Relaxed structures: ZnGa2O4

In ZnGa2O4, a fraction x of the Zn atoms was replaced by Ca. Every composition used one cell of 14 atoms with 2 of these sites, and the atoms and the lattice relaxed.

ZnGa2O4 (Fd-3m), relaxed in WC (Quantum ESPRESSO):
{"group": "Fd-3m", "origin": 2, "cell": {"a": 8.354}, "sites": [["Ga", "16d", 0, 0, 0.5], ["O", "32e", 0.0113, 0.0113, 0.7387], ["Zn", "8a", 0.125, 0.125, 0.125]]}

CaZnGa4O8 (F-43m), relaxed in PBEsol (VASP):
{"group": "F-43m", "cell": {"a": 8.538}, "sites": [["Ca", "4c", 0.25, 0.25, 0.25], ["Ga", "16e", 0.1238, 0.1238, 0.8762], ["O", "16e", 0.107, 0.107, 0.107], ["O", "16e", 0.1369, 0.1369, 0.6369], ["Zn", "4b", 0, 0, 0.5]]}

CaZnGa4O8 (F-43m), relaxed in WC (Quantum ESPRESSO):
{"group": "F-43m", "cell": {"a": 8.54}, "sites": [["Ca", "4c", 0.25, 0.25, 0.25], ["Ga", "16e", 0.1238, 0.1238, 0.8762], ["O", "16e", 0.1072, 0.1072, 0.1072], ["O", "16e", 0.1368, 0.1368, 0.6368], ["Zn", "4b", 0, 0, 0.5]]}

CaGa2O4 (Fd-3m), relaxed in r2SCAN (VASP):
{"group": "Fd-3m", "origin": 2, "cell": {"a": 8.713}, "sites": [["Ca", "8a", 0.125, 0.125, 0.125], ["Ga", "16d", 0, 0, 0.5], ["O", "32e", 0.0186, 0.0186, 0.7314]]}

CaGa2O4 (Fd-3m), relaxed in PBEsol (VASP):
{"group": "Fd-3m", "origin": 2, "cell": {"a": 8.705}, "sites": [["Ca", "8a", 0.125, 0.125, 0.125], ["Ga", "16d", 0, 0, 0.5], ["O", "32e", 0.0182, 0.0182, 0.7318]]}

CaGa2O4 (Fd-3m), relaxed in WC (Quantum ESPRESSO):
{"group": "Fd-3m", "origin": 2, "cell": {"a": 8.706}, "sites": [["Ca", "8a", 0.125, 0.125, 0.125], ["Ga", "16d", 0, 0, 0.5], ["O", "32e", 0.018, 0.018, 0.732]]}
